Relaxed structures: CaMg6ZnO8

One point defect at a time was put into CaMg6ZnO8: Mg vacancy (site 3 of 3); Li interstitial. The perfect cell has 32 atoms. Its lattice was held, and the atoms relaxed.

A neutral Mg vacancy (site 3 of 3) in CaMg6ZnO8 (P4/mmm), 32-atom cell, spin-polarized, relaxed in r2SCAN (VASP):
31
Lattice="-4.3219 4.3219 0 -4.3219 -4.3219 0 0 4.3219 8.5564" pbc="T T T"
Zn -6.442 -2.161 0.033
Zn -2.202 -2.161 0.033
Ca -4.322 -4.271 0.091
Ca -4.322 -0.051 0.091
O -6.371 2.161 2.104
O -2.273 2.161 2.104
Mg -6.483 0 2.21
Mg -2.161 0 2.21
Mg -4.322 2.161 2.214
O -4.322 0.138 2.31
O -4.322 4.184 2.31
Mg -6.543 2.161 4.212
Mg -2.101 2.161 4.212
Mg -4.322 -0.05 4.274
O -2.161 0 4.278
O -4.322 2.161 4.292
O -2.161 4.322 4.278
Mg -4.322 4.372 4.274
O -4.322 6.483 4.392
O -4.322 -0.015 6.3
Mg -4.322 2.161 6.298
O -4.322 4.337 6.3
O -6.499 2.161 6.408
O -2.144 2.161 6.408
Mg -6.483 4.322 6.368
Mg -2.161 4.322 6.368
Mg -4.322 6.483 6.439
O -4.322 2.161 8.277
O -4.322 6.483 8.518
O -6.483 4.322 8.553
O -2.161 4.322 8.553

A neutral Mg vacancy (site 3 of 3) in CaMg6ZnO8 (P4/mmm), 32-atom cell, spin-polarized, relaxed in PBEsol (VASP):
31
Lattice="-4.3251 4.3251 0 -4.3251 -4.3251 0 0 4.3251 8.5651" pbc="T T T"
Zn -6.443 -2.163 0.031
Zn -2.207 -2.163 0.031
Ca -4.325 -4.274 0.09
Ca -4.325 -0.051 0.09
O -6.383 2.163 2.101
O -2.267 2.163 2.101
Mg -6.488 0 2.203
Mg -2.163 0 2.203
Mg -4.325 2.163 2.205
O -4.325 0.14 2.3
O -4.325 4.185 2.3
Mg -6.553 2.163 4.217
Mg -2.097 2.163 4.217
Mg -4.325 -0.053 4.274
O -2.163 0 4.281
O -4.325 2.163 4.296
O -2.163 4.325 4.281
Mg -4.325 4.378 4.274
O -4.325 6.488 4.404
O -4.325 -0.012 6.315
Mg -4.325 2.163 6.311
O -4.325 4.337 6.315
O -6.5 2.163 6.423
O -2.15 2.163 6.423
Mg -6.488 4.325 6.382
Mg -2.163 4.325 6.382
Mg -4.325 6.488 6.447
O -4.325 2.163 8.298
O -4.325 6.488 8.528
O -6.488 4.325 8.563
O -2.163 4.325 8.563

A neutral Li interstitial in CaMg6ZnO8 (P4/mmm), 32-atom cell, spin-polarized, relaxed in r2SCAN (VASP):
33
Lattice="-4.3219 4.3219 0 -4.3219 -4.3219 0 0 4.3219 8.5564" pbc="T T T"
O -2.131 -0.088 0.048
O -4.41 2.19 0.048
Ca -4.271 0.051 0.066
Zn -2.384 1.938 0.386
Mg -4.304 -2.163 2.21
Mg -2.132 -0.061 2.241
Mg -6.485 0.018 2.21
O -6.495 2.149 2.233
Mg -4.382 2.19 2.241
O -4.326 -0.004 2.274
O -2.149 2.173 2.31
O -4.306 4.337 2.262
O -2.151 0.018 4.246
O -4.304 2.171 4.246
O -6.48 0.013 4.277
Mg -4.328 -0.006 4.254
O -8.63 2.164 4.277
Mg -6.485 2.159 4.27
Mg -2.115 2.207 4.264
Mg -4.306 4.338 4.284
Mg -4.171 2.119 6.225
O -6.475 2.169 6.24
Mg -6.525 4.473 6.225
O -4.294 0.028 6.253
O -2.115 2.207 6.273
O -4.364 4.28 6.314
Mg -2.132 4.368 6.356
Mg -4.275 6.512 6.356
Li -5.637 3.007 7.547
O -4.238 2.201 8.429
O -6.443 4.406 8.429
Ca -4.285 0.037 8.536
Zn -2.163 2.159 8.526

A neutral Li interstitial in CaMg6ZnO8 (P4/mmm), 32-atom cell, spin-polarized, relaxed in PBEsol (VASP):
33
Lattice="-4.3251 4.3251 0 -4.3251 -4.3251 0 0 4.3251 8.5651" pbc="T T T"
O -2.132 -0.078 0.027
O -4.403 2.193 0.027
Ca -4.268 0.057 0.073
Zn -2.378 1.947 0.379
Mg -4.306 -2.164 2.2
Mg -2.133 -0.057 2.237
Mg -6.489 0.019 2.2
O -6.497 2.153 2.229
Mg -4.382 2.192 2.237
O -4.325 0 2.269
O -2.146 2.179 2.303
O -4.311 4.339 2.253
O -2.152 0.018 4.249
O -4.307 2.173 4.249
O -6.486 0.014 4.283
Mg -4.332 -0.007 4.257
O -8.636 2.164 4.283
Mg -6.49 2.16 4.275
Mg -2.116 2.209 4.266
Mg -4.309 4.341 4.288
Mg -4.175 2.117 6.231
Mg -6.533 4.475 6.231
O -4.296 0.029 6.268
O -6.479 2.171 6.258
O -2.119 2.206 6.287
O -4.377 4.273 6.334
Mg -2.135 4.369 6.374
Mg -4.281 6.515 6.374
Li -5.63 3.02 7.546
Ca -4.288 0.037 8.545
O -4.27 2.202 8.469
Zn -2.169 2.156 8.537
O -6.448 4.38 8.469
